Relaxed structures: InAl3N4

One point defect at a time was put into InAl3N4: In-on-Al antisite (site 1 of 3); Al-on-In antisite. The perfect cell has 32 atoms. Its lattice was held, and the atoms relaxed.

A neutral In-on-Al antisite (site 1 of 3) in InAl3N4 (P21), 32-atom cell, relaxed in HSE06:
32
Lattice="5.5558 -5.1329 0.005 -5.5558 -5.1329 -0.005 -0.0058 -5.1329 -6.4306" pbc="T T T"
N 3.018 -10.953 -5.593
N -2.535 -10.946 -5.639
In -0.508 -10.283 -5.565
Al -2.376 -7.704 -5.613
Al 3.179 -7.695 -5.567
In -0.513 -5.145 -5.569
N -0.569 -13.267 -5.505
N -0.565 -8.141 -5.451
N -3.379 -8.438 -4.183
Al 0.452 -12.831 -4.024
Al -3.283 -10.326 -4.007
Al 2.288 -10.233 -3.984
N 2.294 -8.318 -4.006
Al 0.5 -7.697 -3.987
N 0.564 -10.965 -3.87
N 0.52 -5.826 -3.851
N -0.375 -8.459 -2.562
N -0.517 -3.209 -2.572
In -2.318 -7.713 -2.485
Al 3.272 -7.714 -2.464
Al -0.439 -10.307 -2.439
N 3.278 -5.769 -2.426
N -2.28 -5.589 -2.43
Al -0.457 -5.081 -2.444
N -5.003 -5.582 -0.923
N 0.521 -5.574 -0.939
N 2.553 -8.337 -0.825
In 0.522 -7.711 -0.834
Al 2.347 -5.172 -0.816
Al -3.195 -5.085 -0.835
In 0.468 -2.583 -0.812
N 2.445 -3.313 -0.668

A neutral In-on-Al antisite (site 1 of 3) in InAl3N4 (P21), 32-atom cell, relaxed in PBEsol:
32
Lattice="5.5664 -5.149 0.0055 -5.5664 -5.149 -0.0055 -0.0063 -5.149 -6.4399" pbc="T T T"
N -2.541 -10.981 -5.648
N 3.023 -10.987 -5.601
In -0.509 -10.314 -5.574
Al -2.381 -7.727 -5.621
Al 3.184 -7.718 -5.576
In -0.513 -5.16 -5.577
N -0.571 -13.31 -5.511
N -0.567 -8.168 -5.459
N -3.383 -8.466 -4.189
Al 0.457 -12.871 -4.028
Al -3.286 -10.356 -4.011
Al 2.293 -10.262 -3.992
N 2.299 -8.344 -4.012
Al 0.503 -7.72 -3.993
N 0.567 -11 -3.874
N 0.523 -5.845 -3.856
N -0.378 -8.488 -2.567
N -0.521 -3.22 -2.576
In -2.324 -7.73 -2.488
Al 3.275 -7.737 -2.467
Al -0.446 -10.342 -2.443
N 3.281 -5.79 -2.43
N -2.287 -5.602 -2.433
Al -0.46 -5.097 -2.448
N -5.012 -5.601 -0.926
N 0.523 -5.594 -0.941
N 2.557 -8.364 -0.826
In 0.52 -7.735 -0.834
Al 2.354 -5.191 -0.82
Al -3.201 -5.1 -0.835
In 0.469 -2.59 -0.814
N 2.45 -3.327 -0.669

A neutral In-on-Al antisite (site 1 of 3) in InAl3N4 (P21), 32-atom cell, relaxed in r2SCAN:
32
Lattice="5.5667 -5.1419 0.0047 -5.5667 -5.1419 -0.0047 -0.0054 -5.1419 -6.4376" pbc="T T T"
N -2.546 -10.967 -5.646
N 3.019 -10.974 -5.599
In -0.509 -10.303 -5.571
Al -2.382 -7.717 -5.619
Al 3.184 -7.707 -5.571
In -0.514 -5.156 -5.576
N -0.574 -13.285 -5.506
N -0.569 -8.151 -5.453
N -3.388 -8.455 -4.191
Al 0.455 -12.853 -4.027
Al -3.289 -10.342 -4.011
Al 2.292 -10.25 -3.989
N 2.298 -8.333 -4.01
Al 0.503 -7.709 -3.99
N 0.569 -10.986 -3.87
N 0.525 -5.838 -3.851
N -0.375 -8.478 -2.57
N -0.521 -3.217 -2.579
In -2.323 -7.725 -2.487
Al 3.278 -7.726 -2.467
Al -0.44 -10.325 -2.443
N 3.285 -5.779 -2.43
N -2.283 -5.594 -2.432
Al -0.458 -5.089 -2.449
N -5.009 -5.588 -0.929
N 0.525 -5.58 -0.945
N 2.563 -8.353 -0.827
In 0.522 -7.727 -0.833
Al 2.353 -5.182 -0.818
Al -3.199 -5.093 -0.836
In 0.47 -2.59 -0.814
N 2.454 -3.324 -0.663

A neutral Al-on-In antisite in InAl3N4 (P21), 32-atom cell, relaxed in HSE06:
32
Lattice="5.5558 -5.1329 0.005 -5.5558 -5.1329 -0.005 -0.0058 -5.1329 -6.4306" pbc="T T T"
N -2.523 -10.93 -5.61
N 3.014 -10.922 -5.632
In -0.495 -10.23 -5.593
N -0.447 -8.057 -5.635
Al -2.342 -7.691 -5.625
Al 3.155 -7.699 -5.586
In -0.483 -5.197 -5.606
N -0.568 -13.303 -5.472
Al 0.475 -12.829 -3.964
Al -3.257 -10.281 -3.971
Al 2.299 -10.282 -3.976
N -3.258 -8.343 -4.034
N 2.291 -8.345 -3.98
Al 0.474 -7.688 -4
N 0.539 -10.939 -3.883
N 0.537 -5.798 -3.846
N -0.562 -8.41 -2.576
Al -2.326 -7.715 -2.457
Al -0.469 -10.309 -2.438
Al 3.285 -7.718 -2.417
N -2.263 -5.774 -2.435
N 3.264 -5.775 -2.402
Al -0.46 -5.09 -2.422
N -0.448 -3.172 -2.412
N -5.009 -5.762 -0.963
N 0.529 -5.593 -0.937
Al -3.205 -5.182 -0.851
Al 0.495 -2.55 -0.85
N 2.51 -8.408 -0.81
In 0.485 -7.716 -0.847
Al 2.325 -5.095 -0.842
N 2.344 -3.164 -0.818

A neutral Al-on-In antisite in InAl3N4 (P21), 32-atom cell, relaxed in PBEsol:
32
Lattice="5.5664 -5.149 0.0055 -5.5664 -5.149 -0.0055 -0.0063 -5.149 -6.4399" pbc="T T T"
N -2.53 -10.966 -5.619
N 3.019 -10.957 -5.639
In -0.497 -10.262 -5.599
N -0.449 -8.083 -5.642
Al -2.347 -7.716 -5.632
Al 3.159 -7.724 -5.596
In -0.482 -5.211 -5.616
N -0.571 -13.345 -5.48
Al 0.478 -12.87 -3.97
Al -3.261 -10.311 -3.977
Al 2.305 -10.311 -3.981
N -3.264 -8.369 -4.039
N 2.297 -8.371 -3.986
Al 0.476 -7.714 -4.005
N 0.541 -10.975 -3.887
N 0.539 -5.817 -3.851
N -0.565 -8.437 -2.58
Al -2.332 -7.737 -2.458
Al -0.472 -10.341 -2.44
Al 3.289 -7.739 -2.422
N -2.27 -5.792 -2.439
N 3.269 -5.793 -2.405
Al -0.467 -5.105 -2.428
N -0.451 -3.183 -2.416
N -5.017 -5.785 -0.967
N 0.531 -5.608 -0.94
Al -3.211 -5.197 -0.852
Al 0.495 -2.562 -0.851
N 2.516 -8.435 -0.812
In 0.486 -7.738 -0.848
Al 2.333 -5.11 -0.842
N 2.348 -3.175 -0.819

A neutral Al-on-In antisite in InAl3N4 (P21), 32-atom cell, relaxed in r2SCAN:
32
Lattice="5.5667 -5.1419 0.0047 -5.5667 -5.1419 -0.0047 -0.0054 -5.1419 -6.4376" pbc="T T T"
N -2.534 -10.952 -5.616
N 3.015 -10.943 -5.638
In -0.496 -10.25 -5.599
N -0.447 -8.065 -5.641
Al -2.347 -7.704 -5.631
Al 3.159 -7.713 -5.593
In -0.483 -5.208 -5.613
N -0.574 -13.323 -5.472
Al 0.477 -12.851 -3.967
Al -3.263 -10.298 -3.975
Al 2.304 -10.299 -3.98
N -3.265 -8.358 -4.038
N 2.295 -8.36 -3.984
Al 0.476 -7.701 -4.004
N 0.543 -10.961 -3.882
N 0.542 -5.81 -3.846
N -0.566 -8.426 -2.584
Al -2.33 -7.727 -2.459
Al -0.47 -10.326 -2.442
Al 3.293 -7.73 -2.42
N -2.267 -5.784 -2.438
N 3.272 -5.785 -2.405
Al -0.462 -5.099 -2.426
N -0.449 -3.179 -2.415
N -5.015 -5.773 -0.97
N 0.533 -5.601 -0.942
Al -3.21 -5.19 -0.852
Al 0.496 -2.554 -0.852
N 2.521 -8.425 -0.811
In 0.486 -7.732 -0.847
Al 2.331 -5.103 -0.843
N 2.348 -3.171 -0.819
